Relaxed structures: SiO2

In SiO2, every Si atom was replaced by Ti or Ge. Each began in the structure of SiO2, and the atoms and the lattice relaxed within its symmetry.

SiO2 (C2221), relaxed in r2SCAN (VASP):
{"group": "C222_1", "cell": {"a": 4.959, "b": 8.82, "c": 8.258}, "sites": [["O", "4a", 0.1824, 0.5, 0], ["O", "4b", 0, 0.345, 0.75], ["O", "8c", 0.1702, 0.2825, 0.4549], ["Si", "8c", 0.0839, 0.3359, 0.9372]]}

SiO2 (C2221), relaxed in LDA (SIESTA):
{"group": "C222_1", "cell": {"a": 4.565, "b": 8.629, "c": 7.816}, "sites": [["O", "4a", 0.2068, 0, 0.5], ["O", "4b", 0, 0.3645, 0.75], ["O", "8c", 0.11, 0.2931, 0.4271], ["Si", "8c", 0.1419, 0.3403, 0.936]]}

TiO2 (P63/mmc), relaxed in PBE (VASP):
{"group": "P6_3/mmc", "cell": {"a": 5.945, "c": 9.693}, "sites": [["O", "2c", "1/3", "2/3", 0.25], ["O", "6g", 0, 0.5, 0], ["Ti", "4f", "1/3", "2/3", 0.0623]]}

GeO2 (C2221), unstable to distortion according to a learned potential, relaxed in LDA (SIESTA):
{"group": "C222_1", "cell": {"a": 4.747, "b": 9.002, "c": 8.301}, "sites": [["Ge", "8c", 0.1461, 0.3415, 0.4349], ["O", "4a", 0.1671, 0, 0], ["O", "4b", 0, 0.3905, 0.25], ["O", "8c", 0.1121, 0.3054, 0.9163]]}
